Crystal record: CoCu (Cmmm)

CoCu was derived from NiCu (Cmmm; itself made from Cu by substitution) by replacing Ni by Co.

Quantum ESPRESSO relaxed the cell in PBE, with GBRV 1.5 ultrasoft PBE pseudopotentials, cutoffs of 45 Ry for the orbitals and 360 Ry for the density, and Gaussian smearing of 0.1 eV. A copy was also relaxed with the machine-learned potential MACE-MPA-0.

Computing times, on virtual CPUs of a shared server
Method | k-points | One run
PBE (Quantum ESPRESSO) | 17×17×9 | 2 min on 2 CPUs
MACE-MPA-0 | n/a | under 1 s on 1 CPU
One run is the wall time to compute the 2-atom cell from scratch, at fixed geometry with those k-points, plus any analysis of its bands, orbitals and charges, which differs between methods.

A machine-learned potential finds that this structure, once disturbed, distorts and gains at least 41 meV per atom. The density of states is a broadened average over interpolated bands, and can be 20% or more from the value at the Fermi level itself. The Fermi velocity is from interpolated bands, which at times puts it 10 to 20% too low. Bulk CoCu was computed with parallel spins. At its relaxed geometry under PBE, the lower of two antiparallel starts ends about 35 meV per magnetic atom higher, and no other order was tried.

Property | PBE | MACE-MPA-0
Formation energy (eV/atom) | 0.194 | 0.185
Spin moment per atom (μB) | 0.84 | n/a
Volume per atom (Å³) | 11.50 | 11.57
Density of states at E_F (states/eV per atom) | 1.00 | n/a
Mean Fermi velocity (10⁵ m/s) | 3.3 | n/a

It has no band gap in PBE, and the states at the Fermi level are mainly Co d.

At 0 K, MACE-MPA-0 finds it unstable against strain. In PBE it is unstable against its elements.

The crystal is orthorhombic (Cmmm). Its primitive cell in extended XYZ format, in Å:
2
Lattice="1.3179 -2.0516 0 1.3179 2.0516 0 0 0 4.2521" pbc="T T T"
Co 0 0 0
Cu 1.318 0 2.126